Relaxed structures: MoP

Biaxial strain was applied to MoP in the (0001) plane. Positive strain is tensile. The atoms and the rest of the lattice relaxed, so that the only stress is the imposed one.

MoP (P-6m2), -1% biaxial strain in the (0001) plane, relaxed in PBEsol (GPAW):
{"group": "P-6m2", "cell": {"a": 3.177, "c": 3.196}, "sites": [["Mo", "1e", "2/3", "1/3", 0], ["P", "1b", 0, 0, 0.5]]}

MoP (P-6m2), -2% biaxial strain in the (0001) plane, relaxed in PBEsol (GPAW):
{"group": "P-6m2", "cell": {"a": 3.145, "c": 3.218}, "sites": [["Mo", "1e", "2/3", "1/3", 0], ["P", "1b", 0, 0, 0.5]]}

MoP (P-6m2), -3% biaxial strain in the (0001) plane, relaxed in PBEsol (GPAW):
{"group": "P-6m2", "cell": {"a": 3.113, "c": 3.242}, "sites": [["Mo", "1e", "2/3", "1/3", 0], ["P", "1b", 0, 0, 0.5]]}

MoP (P-6m2), -3% biaxial strain in the (0001) plane, other dimensions held, relaxed in PBEsol (GPAW):
{"group": "P-6m2", "cell": {"a": 3.113, "c": 3.175}, "sites": [["Mo", "1e", "2/3", "1/3", 0], ["P", "1b", 0, 0, 0.5]]}
